Trigonal CaCdNi5Zn5 from first principles

CaCdNi5Zn5 was modelled from Ca2Ni5Zn5 (P-3m1; itself made from CaCu5 by substitution) by replacing 50% of the Ca by Cd in an ordered pattern.

PBEsol: plane-wave DFT, gave the structure
MACE-MPA-0: machine-learned potential, relaxed for itself

Computing times, on virtual CPUs of a shared Intel Xeon (Granite Rapids) server
Method | k-points | One run
PBEsol | 7×7×4 | 82 s on 1 CPU
r2SCAN | 7×7×4 | 2.3 min on 1 CPU
MACE-MPA-0 | n/a | under 1 s on 1 CPU
One run is the wall time to compute the 12-atom cell from scratch, at fixed geometry with those k-points, plus any analysis of its bands, orbitals and charges, which differs between methods.

The density of states is a broadened average over interpolated bands, and can be 20% or more from the value at the Fermi level itself. The properties listed below are for a state with no moment on Ni.

Property | Method and value
Formation energy (eV/atom) | PBEsol gives −0.118, MACE-MPA-0 gives −0.125
Volume per atom (Å³) | PBEsol gives 14.27, MACE-MPA-0 gives 15.03
Bulk modulus (GPa) | MACE-MPA-0 gives 88
Density of states within 0.4 eV of E_F (states/eV per atom) | PBEsol gives 0.64

It has no band gap in PBEsol, and the states at the Fermi level are mainly Ni d.

At 0 K, MACE-MPA-0 finds a vibration that is very soft or unstable.

The crystal is trigonal (P3m1). Its primitive cell in POSCAR format:
CaCdNi5Zn5
1.0
4.9231 0 0
-2.4615 4.2635 0
0 0 8.1587
Cd Ca Ni Zn
1 1 5 5
Direct
0 0 0.6864
0 0 0.2959
0.3333 0.6667 0.7502
0.6667 0.3333 0.252
0.5001 0.0003 0.5025
0.5001 0.4999 0.5025
0.9997 0.4999 0.5025
0.6667 0.3333 0.7415
0.4999 0.9997 0.0012
0.4999 0.5001 0.0012
0.0003 0.5001 0.0012
0.3333 0.6667 0.2627